Relaxed structures: ThSbTe

In ThSbTe, every Te atom was replaced by S or Se. Each began in the structure of ThSbTe, and the atoms and the lattice relaxed within its symmetry.

ThSbTe (P4/nmm), relaxed in AM05 (VASP):
{"group": "P4/nmm", "origin": 2, "cell": {"a": 4.375, "c": 9.051}, "sites": [["Sb", "2a", 0.25, 0.75, 0], ["Te", "2c", 0.25, 0.25, 0.3683], ["Th", "2c", 0.25, 0.25, 0.7326]]}

ThSbS (P4/nmm), relaxed in AM05 (VASP):
{"group": "P4/nmm", "origin": 2, "cell": {"a": 4.14, "c": 8.439}, "sites": [["S", "2c", 0.25, 0.25, 0.3634], ["Sb", "2a", 0.25, 0.75, 0], ["Th", "2c", 0.25, 0.25, 0.6984]]}

ThSbSe (P4/nmm), relaxed in AM05 (VASP):
{"group": "P4/nmm", "origin": 2, "cell": {"a": 4.231, "c": 8.644}, "sites": [["Sb", "2a", 0.25, 0.75, 0], ["Se", "2c", 0.25, 0.25, 0.3639], ["Th", "2c", 0.25, 0.25, 0.7111]]}

ThSbSe (P4/nmm), held on the lattice of ThSbTe, relaxed in r2SCAN (our DFT code):
{"group": "P4/nmm", "origin": 2, "cell": {"a": 4.449, "c": 9.176}, "sites": [["Sb", "2a", 0.25, 0.75, 0], ["Se", "2c", 0.25, 0.25, 0.3726], ["Th", "2c", 0.25, 0.25, 0.7203]]}

ThSbSe (P4/nmm), held on the lattice of ThSbTe, relaxed in PBEsol (our DFT code):
{"group": "P4/nmm", "origin": 2, "cell": {"a": 4.376, "c": 9.045}, "sites": [["Sb", "2a", 0.25, 0.75, 0], ["Se", "2c", 0.25, 0.25, 0.3691], ["Th", "2c", 0.25, 0.25, 0.7156]]}

ThSbSe (P4/nmm), held on the lattice of ThSbTe, relaxed in AM05 (VASP):
{"group": "P4/nmm", "origin": 2, "cell": {"a": 4.375, "c": 9.049}, "sites": [["Sb", "2a", 0.25, 0.75, 0], ["Se", "2c", 0.25, 0.25, 0.3688], ["Th", "2c", 0.25, 0.25, 0.7165]]}

ThSbSe (P4/nmm), held on the lattice of ThSbTe, relaxed in r2SCAN+SOC (our DFT code):
{"group": "P4/nmm", "origin": 2, "cell": {"a": 4.453, "c": 9.16}, "sites": [["Sb", "2a", 0.25, 0.75, 0], ["Se", "2c", 0.25, 0.25, 0.373], ["Th", "2c", 0.25, 0.25, 0.7211]]}
